Computed properties of ZnSnPb2O4 (I4mm)

This crystal was modelled from MgSnGe2O4 (Cm; itself made from SnO by substitution) by replacing Mg by Zn, then replacing Ge by Pb.

The geometry is from rev-vdW-DF2 (VASP, 520 eV cutoff) under symmetry constraints. Single-point runs followed with r2SCAN (VASP).

Computing times, on virtual CPUs of a shared server
Method | k-points | One run
rev-vdW-DF2 (VASP) | 6×6×6 | 1.8 min on 8 CPUs
r2SCAN (VASP) | 6×6×6 | 7.3 min on 1 CPU
One run is the wall time to compute the 8-atom cell from scratch, at fixed geometry with those k-points, plus any analysis of its bands, orbitals and charges, which differs between methods.

Spin-orbit coupling is left out of the properties listed below, though the crystal holds Pb.

The crystal is tetragonal (I4mm). Its primitive cell in POSCAR format:
ZnSnPb2O4
1.0
2.7718 -2.7994 0.3919
2.7718 2.7994 0.3919
1.4266 0 9.9062
O Zn Pb Sn
4 1 2 1
Direct
0.8735 0.3735 0.2529
0.1144 0.6144 0.7711
0.6144 0.1144 0.7711
0.3735 0.8735 0.2529
0.592 0.592 0.8161
0.4377 0.4377 0.1245
0.1784 0.1784 0.6432
0.816 0.816 0.3681

Zn has 4 O at 2.03 Å; Sn has 4 O at 2.27 Å; Pb has 4 O at 2.33 Å.

Band gap (eV): rev-vdW-DF2 gives 1.20, r2SCAN gives 1.45
Formation energy (eV/atom): rev-vdW-DF2 gives −1.265
Volume per atom (Å³): rev-vdW-DF2 gives 18.83

In rev-vdW-DF2 the gap is nearly direct; the valence edge is mainly O p.